Relaxed structures: Pt5TlSi

Biaxial strain was applied to Pt5TlSi in the (001) plane. Positive strain is tensile. Indices refer to the conventional cell of the ordered crystal (P4/mmm). The atoms and the rest of the lattice relaxed, so that the only stress is the imposed one.

Pt5TlSi (P4/mmm), relaxed in PBEsol (GPAW):
{"group": "P4/mmm", "cell": {"a": 3.959, "c": 7.151}, "sites": [["Pt", "1a", 0, 0, 0], ["Pt", "4i", 0, 0.5, 0.2995], ["Si", "1b", 0, 0, 0.5], ["Tl", "1c", 0.5, 0.5, 0]]}

Pt5TlSi (P4/mmm), +0.75% biaxial strain in the (001) plane, relaxed in PBEsol (GPAW):
{"group": "P4/mmm", "cell": {"a": 3.989, "c": 7.093}, "sites": [["Pt", "1a", 0, 0, 0], ["Pt", "4i", 0, 0.5, 0.299], ["Si", "1b", 0, 0, 0.5], ["Tl", "1c", 0.5, 0.5, 0]]}

Pt5TlSi (P4/mmm), +1.5% biaxial strain in the (001) plane, relaxed in PBEsol (GPAW):
{"group": "P4/mmm", "cell": {"a": 4.018, "c": 7.035}, "sites": [["Pt", "1a", 0, 0, 0], ["Pt", "4i", 0, 0.5, 0.2985], ["Si", "1b", 0, 0, 0.5], ["Tl", "1c", 0.5, 0.5, 0]]}

Pt5TlSi (P4/mmm), +2.25% biaxial strain in the (001) plane, relaxed in PBEsol (GPAW):
{"group": "P4/mmm", "cell": {"a": 4.048, "c": 6.976}, "sites": [["Pt", "1a", 0, 0, 0], ["Pt", "4i", 0, 0.5, 0.2979], ["Si", "1b", 0, 0, 0.5], ["Tl", "1c", 0.5, 0.5, 0]]}

Pt5TlSi (P4/mmm), +2.25% biaxial strain in the (001) plane, other dimensions held, relaxed in PBEsol (GPAW):
{"group": "P4/mmm", "cell": {"a": 4.048, "c": 7.151}, "sites": [["Pt", "1a", 0, 0, 0], ["Pt", "4i", 0, 0.5, 0.2996], ["Si", "1b", 0, 0, 0.5], ["Tl", "1c", 0.5, 0.5, 0]]}
